Relaxed structures: La3YO6

In La3YO6, one O atom in 18 (site 4 of 6) was replaced by N, F or As. All runs used one cell of 30 atoms, in which the atoms and the lattice relaxed.

N substituting for O (site 4 of 6) in La3YO6 (P3m1), 1 in 18, spin-polarized, relaxed in PBEsol (Quantum ESPRESSO):
{"group": "P31m", "cell": {"a": 6.684, "c": 11.959}, "sites": [["La", "1a", 0, 0, 0.3889], ["La", "1a", 0, 0, 0.869], ["La", "2b", "1/3", "2/3", 0.3869], ["La", "2b", "1/3", "2/3", 0.8747], ["La", "3c", 0, 0.6683, 0.126], ["N", "1a", 0, 0, 0.6673], ["O", "1a", 0, 0, 0.1807], ["O", "2b", "1/3", "2/3", 0.1779], ["O", "2b", "1/3", "2/3", 0.6675], ["O", "3c", 0, 0.3294, 0.9936], ["O", "3c", 0, 0.3304, 0.5047], ["O", "3c", 0, 0.6626, 0.8135], ["O", "3c", 0, 0.6653, 0.3268], ["Y", "3c", 0, 0.6589, 0.6287]]}

F substituting for O (site 4 of 6) in La3YO6 (P3m1), 1 in 18, relaxed in PBEsol (Quantum ESPRESSO):
{"group": "P31m", "cell": {"a": 6.668, "c": 11.989}, "sites": [["F", "1a", 0, 0, 0.6596], ["La", "1a", 0, 0, 0.3884], ["La", "1a", 0, 0, 0.8813], ["La", "2b", "1/3", "2/3", 0.3853], ["La", "2b", "1/3", "2/3", 0.8713], ["La", "3c", 0, 0.6668, 0.1263], ["O", "1a", 0, 0, 0.1836], ["O", "2b", "1/3", "2/3", 0.182], ["O", "2b", "1/3", "2/3", 0.666], ["O", "3c", 0, 0.3329, 0.5142], ["O", "3c", 0, 0.3331, 0.9931], ["O", "3c", 0, 0.6669, 0.3305], ["O", "3c", 0, 0.6744, 0.8055], ["Y", "3c", 0, 0.6473, 0.623]]}

As substituting for O (site 4 of 6) in La3YO6 (P3m1), 1 in 18, spin-polarized, relaxed in PBEsol (Quantum ESPRESSO):
{"group": "P31m", "cell": {"a": 6.812, "c": 12.235}, "sites": [["As", "1a", 0, 0, 0.6359], ["La", "1a", 0, 0, 0.3767], ["La", "1a", 0, 0, 0.8831], ["La", "2b", "1/3", "2/3", 0.3784], ["La", "2b", "1/3", "2/3", 0.8859], ["La", "3c", 0, 0.6697, 0.1259], ["O", "1a", 0, 0, 0.1743], ["O", "2b", "1/3", "2/3", 0.1727], ["O", "2b", "1/3", "2/3", 0.6855], ["O", "3c", 0, 0.3224, 0.9969], ["O", "3c", 0, 0.3959, 0.4941], ["O", "3c", 0, 0.6597, 0.8238], ["O", "3c", 0, 0.6788, 0.3183], ["Y", "3c", 0, 0.5964, 0.636]]}
